Relaxed structures from a DFT study of interstitial As in Te (P3121)

They can include metastable forms and reference structures, such as a clean host or a free molecule. Learned potentials proposed many of the starting structures, and made any amorphous part.

A periodic cell (AsTe54, atomic moments summing to 0.6 μB), relaxed in r2SCAN+rVV10:
55
Lattice="-13.4167 0 0 -6.7084 -11.6192 0 -6.7084 3.8731 11.8911" pbc="T T T"
Te -14.015 -8.696 0.01
Te -5.288 -0.68 0.047
Te -18.471 -8.909 0.057
Te -9.431 -1.006 0.054
Te -16.223 -5.32 0.157
Te -14.451 -3.919 1.911
Te -5.568 -3.861 1.933
Te -3.293 0.065 1.907
Te -12.177 -7.684 1.989
Te -7.749 -7.712 1.952
Te -9.945 -3.826 1.979
Te -12.14 0.031 2.042
Te -7.626 0.104 2.041
Te -16.646 -7.894 2.083
Te -16.247 -2.837 3.836
Te -18.479 -6.726 3.921
Te -9.498 -6.66 3.92
Te -11.725 -2.761 3.92
Te -7.273 -2.775 3.893
Te -13.997 1.072 3.879
Te -4.956 1.072 3.942
Te -13.929 -6.658 3.951
Te -9.449 1.035 4.05
Te -18.278 -1.153 5.817
Te -14.049 -1.089 5.831
Te -22.928 -8.788 5.933
Te -18.606 -8.765 5.943
Te -13.917 -8.751 5.948
Te -16.266 -4.912 5.879
Te -11.73 -4.88 5.929
Te -7.303 -4.885 5.898
Te -9.418 -1.028 6.037
Te -12.337 -0.054 7.848
Te -7.332 -0.097 7.787
Te -16.524 -0.031 7.846
Te -21.176 -7.686 7.93
Te -12.107 -7.671 7.918
Te -16.901 -7.584 7.92
Te -14.466 -3.861 7.87
Te -9.97 -3.857 7.947
Te -18.909 -3.796 7.857
As -8.374 1.752 9.319
Te -16.207 -2.803 9.837
Te -20.654 -2.732 9.836
Te -18.25 1.04 9.818
Te -14.078 1.044 9.817
Te -22.903 -6.671 9.925
Te -13.833 -6.583 9.87
Te -18.603 -6.402 9.851
Te -11.75 -2.932 9.922
Te -10.361 0.617 10.345
Te -20.566 2.844 11.802
Te -16.241 -4.885 11.858
Te -14.05 -1.055 11.855
Te -18.395 -1.026 11.858

A periodic cell (AsTe54, atomic moments summing to 0.6 μB), relaxed in r2SCAN+rVV10:
55
Lattice="-13.4167 0 0 -6.7084 -11.6192 0 -6.7084 3.8731 11.8911" pbc="T T T"
Te -11.798 -4.935 0.047
Te -13.93 -1.117 0.049
Te -9.564 -1.094 0.025
Te -18.509 -8.982 0.061
Te -7.803 -7.733 1.945
Te -5.574 -3.851 1.869
Te -3.332 -0.042 1.905
Te -16.729 -7.706 1.952
Te -12.226 -7.719 1.983
Te -14.492 -3.888 2.014
Te -9.993 -3.852 2.025
Te -7.668 0.031 1.986
Te -12.242 0.028 2.113
Te -18.535 -6.574 3.808
Te -16.49 -2.956 3.804
Te -14.266 1.029 3.784
Te -13.98 -6.698 3.947
Te -9.536 -6.69 3.925
Te -7.287 -2.773 3.892
Te -5.039 1.043 3.902
Te -11.749 -2.849 3.98
Te -9.34 1.076 3.963
Te -14.48 -1.141 5.742
Te -9.559 -8.804 5.944
Te -18.508 -8.686 5.886
Te -16.369 -4.985 5.878
Te -7.329 -4.88 5.903
Te -5.083 -1.048 5.933
Te -13.934 -8.799 5.957
Te -11.78 -4.961 5.968
Te -9.209 -0.974 6.029
As -12.16 0.007 6.152
Te -21.161 -7.745 7.928
Te -16.722 -7.691 7.909
Te -14.546 -3.861 7.864
Te -18.946 -3.85 7.901
Te -16.644 0.015 7.934
Te -12.163 -7.706 7.959
Te -9.999 -3.891 7.963
Te -7.372 0.113 8.037
Te -11.951 -0.075 8.671
Te -16.285 -2.861 9.84
Te -22.915 -6.729 9.903
Te -18.488 -6.701 9.862
Te -13.96 -6.722 9.894
Te -20.676 -2.83 9.884
Te -18.365 1.088 9.934
Te -11.787 -3.005 9.97
Te -14.237 1.062 9.952
Te -9.075 1.202 9.985
Te -11.883 2.762 11.837
Te -20.736 -4.953 11.889
Te -16.307 -4.967 11.864
Te -14.194 -1.071 11.882
Te -22.892 -1.035 11.88

A periodic cell (AsTe54, atomic moments summing to 0.6 μB), relaxed in r2SCAN+rVV10:
55
Lattice="-13.4167 0 0 -6.7084 -11.6192 0 -6.7084 3.8731 11.8911" pbc="T T T"
Te -9.492 -8.749 0.003
Te -0.639 -1.087 -0.001
Te -18.459 -8.791 0.051
Te -9.356 -0.99 0.155
Te -7.364 0.332 1.748
Te -12.201 -7.668 1.942
Te -16.676 -7.369 1.856
Te -14.449 -3.821 1.931
Te -5.439 -3.779 1.899
Te -7.714 -7.687 2.004
Te -10.109 -4.027 1.992
Te -12.3 -0.027 1.994
Te -3.213 0.075 1.981
Te -15.865 -10.064 3.636
As -9.588 -0.969 3.805
Te -13.939 -6.669 3.929
Te -18.425 -6.562 3.884
Te -7.205 -2.855 3.901
Te -16.178 -2.772 3.9
Te -13.981 1.078 3.949
Te -4.94 1.119 3.948
Te -9.49 -6.722 3.968
Te -11.864 -3.17 4.05
Te -18.397 -8.738 5.883
Te -16.228 -4.882 5.926
Te -14.018 -8.882 5.979
Te -22.903 -8.828 5.996
Te -20.666 -4.949 5.969
Te -18.444 -1.034 5.956
Te -13.998 -1.037 5.965
Te -11.929 -5.357 6.069
Te -9.701 -1.486 6.34
Te -7.774 0.104 7.798
Te -16.67 -7.65 7.878
Te -18.909 -3.801 7.908
Te -14.462 -3.837 7.932
Te -12.233 -7.859 8.018
Te -21.13 -7.726 7.967
Te -16.68 0.035 7.957
Te -12.254 0.062 7.951
Te -10.104 -4.274 8.069
Te -18.416 -6.589 9.83
Te -20.686 -2.684 9.795
Te -9.489 1.175 9.781
Te -22.923 -6.712 9.933
Te -13.96 -6.674 9.928
Te -11.778 -2.921 9.906
Te -16.207 -2.746 9.871
Te -18.437 1.09 9.909
Te -13.997 1.143 9.889
Te -20.7 -4.818 11.794
Te -9.546 -0.951 11.784
Te -11.704 2.879 11.846
Te -18.561 -1.125 11.871
Te -13.965 -1.004 11.864

A periodic cell (AsTe54, charge +2, atomic moments summing to 0.6 μB), relaxed in r2SCAN+rVV10:
55
Lattice="-13.4167 0 0 -6.7084 -11.6192 0 -6.7084 3.8731 11.8911" pbc="T T T"
Te -18.501 -8.854 0.015
Te -11.838 -5.073 0.016
Te -16.266 -4.996 0.024
Te -7.27 -4.933 0.004
Te -14.054 -1.122 -0.001
Te -14.028 -8.828 0.069
Te -9.543 -8.812 0.088
Te -5.035 -1.178 0.082
Te -12.16 -0.13 1.915
Te -16.688 -7.758 1.993
Te -7.69 -7.673 1.961
Te -14.461 -3.913 1.996
Te -9.964 -3.9 1.987
Te -5.447 -3.887 2.002
Te -3.17 -0.095 1.965
Te -7.766 -0.021 1.973
Te -12.244 -7.768 2.054
Te -9.473 -6.422 3.783
Te -18.436 -6.708 3.949
Te -13.827 0.91 3.9
Te -9.523 1.019 3.934
Te -14.052 -6.673 3.953
Te -16.197 -2.878 3.968
Te -11.759 -2.852 3.966
Te -7.253 -2.846 3.951
Te -5.064 0.779 3.963
Te -22.196 -8.568 5.78
Te -18.394 -8.813 5.98
Te -14.247 -8.773 5.976
Te -16.239 -4.971 5.987
Te -20.7 -4.935 5.997
Te -11.782 -4.939 5.957
Te -18.611 -1.474 6.012
Te -13.943 -1.123 5.971
Te -9.555 -1.115 5.952
As -4.336 1.997 6.318
Te -7.797 -0.036 7.935
Te -16.656 -7.728 7.974
Te -12.44 -7.67 7.969
Te -18.896 -3.901 8.007
Te -14.447 -3.866 7.96
Te -9.981 -3.867 7.953
Te -16.753 -0.212 7.981
Te -12.146 -0.024 7.954
Te -20.842 -7.536 8.214
Te -22.895 -6.655 9.918
Te -20.72 -2.83 9.94
Te -16.222 -2.77 9.874
Te -11.751 -2.842 9.907
Te -9.534 1.02 9.896
Te -13.9 1.05 9.895
Te -18.445 -6.686 9.972
Te -14.143 -6.602 10.017
Te -18.492 0.921 9.973
Te -16.192 2.795 11.857

A periodic cell (AsTe54, charge +2, atomic moments summing to 0.6 μB), relaxed in r2SCAN+rVV10:
55
Lattice="-13.4167 0 0 -6.7084 -11.6192 0 -6.7084 3.8731 11.8911" pbc="T T T"
Te -2.88 -4.928 0.022
Te -7.235 -4.763 0.025
Te -14.061 -1.1 0.022
Te -5.085 -1.034 0.025
Te -5.172 -8.781 0.057
Te -12.449 -7.774 1.911
Te -7.911 -8.018 1.959
Te -16.718 -7.738 2.002
Te -14.492 -3.86 2.009
Te -10.146 -3.804 1.973
Te -5.359 -3.73 2.015
Te -12.248 -0.024 2.009
Te -3.284 0.021 2.011
Te -7.825 0.056 1.969
As -8.003 -5.551 3.263
Te -9.571 1.078 3.944
Te -9.985 -7.138 3.962
Te -18.373 -6.671 4.008
Te -14.094 -6.692 3.956
Te -16.202 -2.816 3.992
Te -11.843 -2.786 3.986
Te -7.152 -2.63 3.994
Te -13.987 0.938 4.013
Te -5.067 1.005 3.981
Te -18.495 -8.794 5.998
Te -14.105 -8.83 5.959
Te -16.245 -4.945 6.009
Te -11.81 -4.928 5.961
Te -20.615 -4.786 5.986
Te -18.473 -1.072 6.014
Te -14.001 -1.131 6.026
Te -9.575 -1.036 5.955
Te -22.977 -9.074 6.163
Te -12.294 -7.762 7.935
Te -21.198 -7.694 7.946
Te -12.151 0.024 7.947
Te -7.784 0.032 7.945
Te -16.666 -7.723 7.95
Te -14.399 -3.885 7.98
Te -10.016 -3.844 7.962
Te -16.665 0.013 8.028
Te -18.816 -3.754 8.066
Te -23.043 -6.682 9.868
Te -18.494 -6.679 9.874
Te -14.024 -6.721 9.899
Te -20.735 -2.772 9.902
Te -16.161 -2.839 9.94
Te -11.773 -2.802 9.912
Te -18.532 1.055 9.916
Te -13.944 1.114 9.882
Te -9.545 1.071 9.898
Te -16.454 -5.051 11.797
Te -20.908 -4.959 11.83
Te -18.61 -1.093 11.851
Te -16.319 2.848 11.88

A periodic cell (AsTe54, charge +2, atomic moments summing to 0.6 μB), relaxed in r2SCAN+rVV10:
55
Lattice="-13.4167 0 0 -6.7084 -11.6192 0 -6.7084 3.8731 11.8911" pbc="T T T"
Te -14.017 -8.807 0.028
Te -9.524 -1.094 0.029
Te -18.464 -8.889 0.109
Te -9.552 -8.793 0.058
Te -16.294 -5.103 0.138
Te -7.458 -5.061 0.101
Te -11.837 -4.958 0.06
Te -13.963 -1.005 0.111
Te -16.642 -7.661 2.036
Te -12.209 -7.708 2.021
Te -14.443 -3.876 1.983
Te -10.013 -3.873 2.039
Te -5.619 -3.816 1.98
Te -7.71 0.008 2.008
Te -3.307 0.116 2.002
Te -7.769 -7.71 2.054
Te -12.206 -0.015 2.098
Te -16.324 -2.787 3.85
Te -5.102 1.145 3.947
Te -13.96 -6.656 3.985
Te -9.556 -6.668 3.982
Te -18.447 -6.603 3.966
Te -11.803 -2.851 3.977
Te -7.375 -2.811 3.953
Te -13.995 1.043 4.023
Te -9.452 1.01 3.972
Te -14.411 -1.246 5.68
Te -5.164 -1.051 5.906
Te -13.975 -8.756 5.992
Te -9.58 -8.81 5.975
Te -18.293 -8.646 6.048
Te -11.807 -4.957 6.012
Te -16.299 -4.922 5.982
Te -7.366 -4.926 5.96
Te -9.58 -1.09 5.977
Te -7.582 -0.141 7.749
Te -21.208 -7.741 7.946
Te -16.536 -7.372 7.943
Te -18.958 -3.833 7.93
Te -12.18 -7.705 7.985
Te -9.984 -3.893 7.982
Te -14.5 -3.848 7.964
Te -16.826 -0.002 7.956
Te -12.657 -0.456 8.055
As -11.471 1.73 8.933
Te -22.923 -6.705 9.912
Te -18.434 -6.441 9.891
Te -20.709 -2.831 9.91
Te -16.277 -2.816 9.927
Te -9.162 0.922 9.904
Te -18.535 1.043 9.934
Te -13.902 -6.628 9.96
Te -11.764 -2.959 10.004
Te -14.368 0.907 10.008
Te -11.702 2.959 11.844

A periodic cell (AsTe54, charge +3), relaxed in HSE06:
55
Lattice="-13.4167 0 0 -6.7084 -11.6192 0 -6.7084 3.8731 11.8911" pbc="T T T"
Te -9.784 -3.977 1.781
Te -16.749 -7.711 1.923
Te -7.82 -7.745 1.927
Te -14.647 -3.881 1.87
Te -5.565 -3.858 1.943
Te -7.636 -0.004 1.914
Te -3.366 0.024 1.922
Te -12.485 0.207 1.895
Te -12.23 -7.72 1.959
Te -20.925 -10.245 3.808
Te -11.879 -3.4 3.77
Te -18.475 -6.696 3.869
Te -13.98 -6.721 3.905
Te -9.498 -6.716 3.927
Te -16.276 -2.856 3.876
Te -7.258 -2.882 3.919
Te -5.053 1.032 3.899
Te -9.266 1.077 3.903
As -11.687 -0.899 4.494
Te -18.493 -8.72 5.878
Te -13.946 -8.721 5.928
Te -9.513 -8.745 5.926
Te -20.712 -4.911 5.945
Te -16.31 -4.926 5.881
Te -5.081 -1.044 5.894
Te -14.034 -0.826 5.9
Te -9.273 -0.957 5.956
Te -11.759 -5.16 6.15
Te -14.576 -3.884 7.848
Te -21.143 -7.713 7.901
Te -16.758 -7.707 7.86
Te -18.953 -3.857 7.898
Te -10.03 -3.829 7.93
Te -16.778 -0.025 7.862
Te -12.257 -7.65 7.951
Te -12.306 0.121 7.981
Te -7.615 0.163 8.102
Te -18.471 -6.684 9.819
Te -14.09 -6.651 9.841
Te -16.254 -2.863 9.821
Te -11.82 -2.842 9.823
Te -14.071 1.139 9.85
Te -22.851 -6.686 9.869
Te -20.652 -2.854 9.879
Te -18.481 0.95 9.858
Te -9.541 1.104 9.89
Te -16.303 -4.924 11.825
Te -11.79 -4.856 11.836
Te -9.645 -1.032 11.798
Te -11.794 2.863 11.832
Te -7.419 2.859 11.784
Te -20.667 -4.893 11.867
Te -18.405 -1.126 11.861
Te -14.103 -0.969 11.881
Te -16.185 2.923 11.868

A periodic cell (AsTe54, charge +2, net moment 1 μB), relaxed in HSE06:
55
Lattice="-13.4167 0 0 -6.7084 -11.6192 0 -6.7084 3.8731 11.8911" pbc="T T T"
Te -7.386 -4.824 0
Te -9.45 -0.976 0.007
Te -9.776 -3.96 1.846
Te -14.712 -3.886 1.847
Te -12.503 0.179 1.844
Te -16.772 -7.701 1.916
Te -7.822 -7.702 1.905
Te -3.365 0.039 1.919
Te -12.244 -7.719 1.961
Te -5.566 -3.817 1.961
Te -7.659 0.044 1.963
Te -11.962 -3.562 3.745
Te -20.902 -10.302 3.768
Te -13.993 -6.794 3.933
Te -18.492 -6.688 3.865
Te -9.488 -6.725 3.924
Te -16.307 -2.848 3.872
Te -7.259 -2.832 3.942
Te -5.035 1.049 3.915
Te -9.31 1.129 3.94
As -11.656 -1.083 4.433
Te -22.922 -8.76 5.931
Te -18.517 -8.712 5.871
Te -16.333 -4.914 5.874
Te -7.299 -4.878 5.947
Te -5.073 -0.998 5.934
Te -13.947 -0.841 5.859
Te -13.957 -8.805 5.966
Te -9.424 -0.906 5.981
Te -11.77 -5.251 6.171
Te -14.586 -3.866 7.827
Te -21.151 -7.709 7.902
Te -16.782 -7.699 7.851
Te -10.059 -3.856 7.923
Te -18.97 -3.821 7.904
Te -16.691 0.015 7.879
Te -12.249 -7.699 7.979
Te -12.207 0.118 7.981
Te -7.576 0.135 8.096
Te -18.476 -6.68 9.824
Te -14.097 -6.641 9.819
Te -11.841 -2.853 9.812
Te -16.246 -2.832 9.808
Te -14.008 1.118 9.842
Te -9.541 1.073 9.828
Te -22.847 -6.714 9.887
Te -20.662 -2.8 9.875
Te -18.284 1.038 9.914
Te -7.435 2.881 11.746
Te -16.297 -4.886 11.817
Te -11.808 -4.861 11.832
Te -9.702 -1.025 11.772
Te -11.809 2.878 11.833
Te -20.674 -4.868 11.868
Te -18.344 -1.051 11.853

A periodic cell (AsTe54, charge +1), relaxed in HSE06:
55
Lattice="-13.4167 0 0 -6.7084 -11.6192 0 -6.7084 3.8731 11.8911" pbc="T T T"
Te -11.726 -4.938 0.009
Te -14.06 -8.702 0.071
As -16.444 -9.03 1.355
Te -7.801 -7.806 1.898
Te -14.427 -3.74 1.946
Te -12.318 -0.078 1.93
Te -3.329 -0.026 1.933
Te -9.992 -3.912 1.986
Te -5.631 -3.865 1.958
Te -7.677 -0.218 1.98
Te -12.066 -7.704 2.151
Te -16.556 -6.747 2.49
Te -9.476 -6.812 3.896
Te -7.324 -2.883 3.938
Te -16.198 -2.815 3.89
Te -9.415 0.799 3.925
Te -5.027 0.935 3.931
Te -14.002 0.967 3.894
Te -18.831 -6.598 4.046
Te -11.705 -2.959 3.969
Te -13.61 -6.701 4.134
Te -22.971 -8.867 5.938
Te -18.516 -8.724 5.888
Te -16.267 -4.852 5.908
Te -18.464 -1.096 5.934
Te -14.011 -1.045 5.918
Te -13.94 -8.815 5.996
Te -11.65 -5.007 5.998
Te -7.413 -4.933 5.976
Te -9.498 -1.153 5.987
Te -21.18 -7.834 7.88
Te -16.812 -7.673 7.858
Te -19.047 -3.901 7.939
Te -14.526 -3.88 7.883
Te -7.723 -0.064 7.916
Te -16.722 -0.02 7.908
Te -12.258 -0.018 7.888
Te -12.28 -7.774 8
Te -9.933 -3.906 7.98
Te -22.897 -6.836 9.847
Te -14.158 -6.768 9.815
Te -16.241 -2.869 9.834
Te -13.981 0.987 9.836
Te -9.486 1.044 9.787
Te -18.528 -6.759 9.857
Te -11.715 -2.974 9.898
Te -20.741 -2.785 9.857
Te -18.43 0.965 9.882
Te -11.825 -5.175 11.667
Te -16.29 -4.932 11.833
Te -11.775 2.793 11.843
Te -7.384 2.813 11.83
Te -14.033 -1.048 11.855
Te -9.522 -0.871 11.867
Te -16.194 2.744 11.888

A periodic cell (AsTe54, net moment 1 μB), relaxed in HSE06:
55
Lattice="-13.4167 0 0 -6.7084 -11.6192 0 -6.7084 3.8731 11.8911" pbc="T T T"
Te -13.842 -8.629 0.047
As -16.606 -9.116 1.401
Te -7.748 -7.787 1.938
Te -14.453 -3.778 1.928
Te -12.363 -0.163 1.927
Te -3.326 -0.016 1.933
Te -11.969 -7.709 2.046
Te -9.981 -3.9 1.989
Te -5.636 -3.837 1.975
Te -7.723 -0.176 1.974
Te -16.597 -6.818 2.472
Te -9.428 -6.761 3.929
Te -16.193 -2.835 3.888
Te -9.549 0.803 3.871
Te -13.998 0.934 3.903
Te -5.008 0.981 3.92
Te -11.715 -2.987 3.973
Te -7.338 -2.844 3.952
Te -13.547 -6.694 4.053
Te -18.818 -6.556 4.073
Te -22.928 -8.816 5.948
Te -13.963 -8.826 5.919
Te -18.55 -8.698 5.897
Te -16.234 -4.879 5.896
Te -18.467 -1.057 5.921
Te -13.995 -1.065 5.934
Te -11.64 -5.043 6.011
Te -7.415 -4.881 6.014
Te -9.529 -1.166 5.995
Te -21.189 -7.777 7.919
Te -16.811 -7.694 7.86
Te -18.972 -3.866 7.917
Te -14.491 -3.901 7.883
Te -16.725 -0.009 7.9
Te -12.238 -0.035 7.9
Te -7.764 0.002 7.879
Te -12.319 -7.822 7.953
Te -9.957 -3.923 8.036
Te -14.185 -6.841 9.782
Te -18.507 -6.697 9.849
Te -16.2 -2.871 9.832
Te -13.967 0.998 9.833
Te -9.537 1.037 9.782
Te -22.91 -6.788 9.879
Te -20.617 -2.796 9.894
Te -18.439 0.981 9.87
Te -11.747 -3.052 9.965
Te -11.981 -5.251 11.762
Te -16.221 -4.923 11.837
Te -7.433 2.74 11.815
Te -11.789 2.849 11.849
Te -18.409 -1.059 11.889
Te -14.021 -1.024 11.864
Te -9.551 -0.911 11.852
Te -16.196 2.762 11.878

A periodic cell (AsTe54, charge -1), relaxed in HSE06:
55
Lattice="-13.4167 0 0 -6.7084 -11.6192 0 -6.7084 3.8731 11.8911" pbc="T T T"
As -16.596 -9.11 1.309
Te -14.503 -3.819 1.913
Te -12.41 -0.273 1.936
Te -3.317 -0.023 1.939
Te -7.703 -7.758 1.991
Te -11.861 -7.672 2.021
Te -9.978 -3.858 2.009
Te -5.652 -3.776 2.015
Te -7.778 -0.133 1.953
Te -16.639 -6.84 2.462
Te -9.725 0.995 3.626
Te -16.2 -2.867 3.899
Te -14.004 0.87 3.92
Te -4.984 1.015 3.915
Te -13.506 -6.71 4.021
Te -9.391 -6.694 3.976
Te -11.742 -2.968 3.977
Te -7.386 -2.76 3.997
Te -18.812 -6.487 4.115
Te -14.005 -8.886 5.875
Te -18.563 -8.674 5.89
Te -16.217 -4.916 5.907
Te -18.451 -1.019 5.922
Te -22.889 -8.768 5.962
Te -11.663 -5.068 6.035
Te -7.398 -4.816 6.049
Te -9.593 -1.151 5.967
Te -13.985 -1.112 5.959
Te -16.787 -7.741 7.849
Te -7.837 0.003 7.834
Te -12.368 -7.883 7.91
Te -21.173 -7.737 7.947
Te -14.457 -3.937 7.896
Te -18.911 -3.807 7.91
Te -12.177 -0.085 7.893
Te -16.698 0.011 7.904
Te -10.023 -3.937 8.082
Te -14.207 -6.925 9.762
Te -18.437 -6.669 9.847
Te -16.156 -2.882 9.848
Te -13.929 0.989 9.828
Te -9.593 0.994 9.778
Te -22.926 -6.757 9.877
Te -20.541 -2.754 9.894
Te -18.431 1 9.859
Te -11.803 -3.173 10.037
Te -7.493 2.637 11.809
Te -12.098 -5.391 11.877
Te -16.145 -4.914 11.863
Te -20.303 -4.726 11.884
Te -18.372 -1.026 11.887
Te -14.004 -0.991 11.888
Te -9.621 -0.985 11.861
Te -16.203 2.77 11.857
Te -11.797 2.87 11.856

A periodic cell (AsTe54, charge +3), relaxed in DD-RSH-CAM:
55
Lattice="-13.4167 0 0 -6.7084 -11.6192 0 -6.7084 3.8731 11.8911" pbc="T T T"
Te -9.757 -3.992 1.779
Te -16.73 -7.71 1.92
Te -7.795 -7.734 1.926
Te -14.626 -3.889 1.858
Te -5.535 -3.858 1.937
Te -7.612 0.002 1.931
Te -3.333 0.033 1.922
Te -12.487 0.207 1.89
Te -12.212 -7.716 1.964
Te -11.881 -3.391 3.745
Te -20.948 -10.239 3.825
Te -18.482 -6.675 3.871
Te -13.994 -6.71 3.916
Te -9.503 -6.686 3.917
Te -7.251 -2.861 3.907
Te -16.291 -2.839 3.859
Te -5.064 1.047 3.896
Te -9.274 1.086 3.92
As -11.683 -0.876 4.497
Te -13.963 -8.75 5.938
Te -9.525 -8.758 5.909
Te -18.511 -8.738 5.886
Te -20.723 -4.93 5.94
Te -16.321 -4.946 5.882
Te -5.074 -1.063 5.91
Te -14.074 -0.843 5.909
Te -9.27 -0.995 5.974
Te -11.769 -5.171 6.127
Te -21.119 -7.71 7.907
Te -16.73 -7.702 7.862
Te -18.926 -3.86 7.9
Te -14.551 -3.902 7.864
Te -10.003 -3.834 7.914
Te -16.745 -0.01 7.874
Te -12.245 -7.643 7.965
Te -12.298 0.124 7.979
Te -7.586 0.166 8.104
Te -18.484 -6.663 9.818
Te -16.266 -2.827 9.817
Te -11.825 -2.813 9.807
Te -14.073 1.167 9.845
Te -22.864 -6.666 9.873
Te -14.112 -6.622 9.85
Te -20.666 -2.831 9.877
Te -18.498 0.977 9.882
Te -9.557 1.121 9.883
Te -16.316 -4.941 11.815
Te -11.811 -4.871 11.827
Te -9.67 -1.059 11.798
Te -11.807 2.837 11.838
Te -7.443 2.833 11.785
Te -20.684 -4.918 11.862
Te -18.421 -1.16 11.868
Te -14.099 -0.995 11.867
Te -16.177 2.891 11.861

A periodic cell (AsTe54, charge +2, net moment 1 μB), relaxed in DD-RSH-CAM:
55
Lattice="-13.4167 0 0 -6.7084 -11.6192 0 -6.7084 3.8731 11.8911" pbc="T T T"
Te -9.734 -3.967 1.834
Te -14.677 -3.889 1.838
Te -16.741 -7.695 1.915
Te -7.793 -7.7 1.908
Te -3.338 0.051 1.918
Te -12.482 0.185 1.865
Te -12.222 -7.715 1.965
Te -5.527 -3.819 1.96
Te -7.637 0.049 1.97
Te -11.956 -3.539 3.717
Te -20.927 -10.283 3.792
Te -16.339 -2.837 3.846
Te -14.005 -6.774 3.941
Te -18.495 -6.673 3.869
Te -9.495 -6.699 3.915
Te -7.262 -2.814 3.927
Te -5.042 1.063 3.915
Te -9.308 1.141 3.954
As -11.677 -1.043 4.434
Te -9.524 -8.776 5.918
Te -18.531 -8.738 5.88
Te -16.347 -4.934 5.879
Te -7.319 -4.906 5.941
Te -5.075 -1.025 5.936
Te -14.02 -0.848 5.873
Te -13.972 -8.835 5.964
Te -9.403 -0.948 5.986
Te -11.779 -5.25 6.148
Te -21.124 -7.705 7.911
Te -16.747 -7.693 7.858
Te -14.563 -3.885 7.852
Te -10.019 -3.851 7.909
Te -18.943 -3.821 7.901
Te -16.664 0.033 7.896
Te -12.222 -7.679 7.985
Te -12.207 0.12 7.982
Te -7.541 0.132 8.09
Te -18.485 -6.657 9.827
Te -14.109 -6.623 9.832
Te -16.266 -2.794 9.807
Te -11.838 -2.82 9.797
Te -14.017 1.136 9.838
Te -9.54 1.1 9.825
Te -22.854 -6.687 9.892
Te -20.675 -2.788 9.87
Te -18.334 1.057 9.934
Te -16.315 -4.911 11.8
Te -11.824 -4.874 11.825
Te -9.714 -1.044 11.777
Te -11.824 2.842 11.834
Te -7.461 2.85 11.753
Te -20.695 -4.903 11.862
Te -18.38 -1.091 11.867
Te -14.093 -0.984 11.887
Te -16.162 2.852 11.878

A periodic cell (AsTe54, charge +1), relaxed in DD-RSH-CAM:
55
Lattice="-13.4167 0 0 -6.7084 -11.6192 0 -6.7084 3.8731 11.8911" pbc="T T T"
Te -14.037 -8.759 0.032
Te -11.744 -4.958 0.009
As -16.447 -9.072 1.363
Te -7.785 -7.793 1.926
Te -12.307 -0.064 1.923
Te -3.308 -0.024 1.933
Te -9.968 -3.898 1.988
Te -5.603 -3.863 1.962
Te -14.409 -3.743 1.953
Te -7.654 -0.208 1.985
Te -12.053 -7.701 2.149
Te -16.528 -6.756 2.467
Te -9.494 -6.776 3.92
Te -16.206 -2.797 3.894
Te -7.328 -2.847 3.929
Te -9.425 0.805 3.936
Te -14.021 0.991 3.892
Te -5.031 0.953 3.932
Te -11.716 -2.932 3.963
Te -13.641 -6.679 4.136
Te -18.833 -6.563 4.053
Te -22.985 -8.901 5.947
Te -18.566 -8.724 5.917
Te -16.279 -4.871 5.916
Te -18.482 -1.126 5.933
Te -14.031 -1.065 5.922
Te -13.958 -8.847 6.002
Te -11.675 -5.042 5.995
Te -7.415 -4.969 5.964
Te -9.523 -1.19 5.994
Te -16.753 -7.674 7.843
Te -21.167 -7.825 7.887
Te -18.979 -3.881 7.938
Te -14.492 -3.868 7.895
Te -16.687 -0.012 7.908
Te -12.229 -0.013 7.888
Te -7.692 -0.048 7.917
Te -12.24 -7.762 7.995
Te -9.912 -3.909 7.996
Te -22.921 -6.819 9.835
Te -14.179 -6.752 9.803
Te -18.532 -6.735 9.834
Te -20.716 -2.778 9.846
Te -16.237 -2.839 9.841
Te -13.989 1.011 9.826
Te -9.506 1.057 9.786
Te -11.736 -2.942 9.899
Te -18.432 0.992 9.878
Te -11.862 -5.2 11.666
Te -16.294 -4.961 11.838
Te -11.799 2.777 11.84
Te -7.423 2.785 11.829
Te -14.047 -1.077 11.854
Te -9.532 -0.899 11.855
Te -16.217 2.727 11.885

A periodic cell (AsTe54, net moment 1 μB), relaxed in DD-RSH-CAM:
55
Lattice="-13.4167 0 0 -6.7084 -11.6192 0 -6.7084 3.8731 11.8911" pbc="T T T"
Te -13.896 -8.636 0.027
As -16.54 -9.142 1.401
Te -14.423 -3.758 1.929
Te -12.331 -0.139 1.931
Te -3.312 -0.011 1.931
Te -7.746 -7.772 1.953
Te -9.967 -3.891 1.989
Te -5.607 -3.841 1.968
Te -7.699 -0.188 1.981
Te -11.988 -7.686 2.073
Te -16.564 -6.812 2.455
Te -9.46 -6.743 3.939
Te -16.196 -2.815 3.892
Te -7.342 -2.828 3.938
Te -9.545 0.82 3.872
Te -14.009 0.966 3.903
Te -5.024 0.993 3.921
Te -11.72 -2.953 3.969
Te -13.591 -6.677 4.09
Te -18.814 -6.519 4.084
Te -18.552 -8.708 5.9
Te -16.245 -4.884 5.911
Te -18.479 -1.085 5.921
Te -14.007 -1.077 5.933
Te -22.953 -8.857 5.955
Te -14.005 -8.892 5.966
Te -11.685 -5.104 6.004
Te -7.418 -4.928 5.985
Te -9.562 -1.235 6
Te -21.167 -7.786 7.916
Te -16.773 -7.686 7.866
Te -18.931 -3.86 7.904
Te -14.457 -3.886 7.895
Te -16.693 0 7.9
Te -12.21 -0.021 7.893
Te -7.746 0.002 7.864
Te -12.298 -7.816 7.953
Te -9.932 -3.936 8.026
Te -14.191 -6.805 9.792
Te -18.514 -6.663 9.844
Te -16.203 -2.848 9.834
Te -13.974 1.013 9.83
Te -9.539 1.047 9.782
Te -22.938 -6.766 9.857
Te -20.615 -2.766 9.854
Te -18.442 1.011 9.86
Te -11.744 -3.04 9.954
Te -11.97 -5.266 11.775
Te -16.243 -4.939 11.846
Te -7.44 2.722 11.821
Te -11.807 2.829 11.843
Te -18.429 -1.07 11.888
Te -14.03 -1.06 11.86
Te -9.553 -0.941 11.852
Te -16.218 2.74 11.879
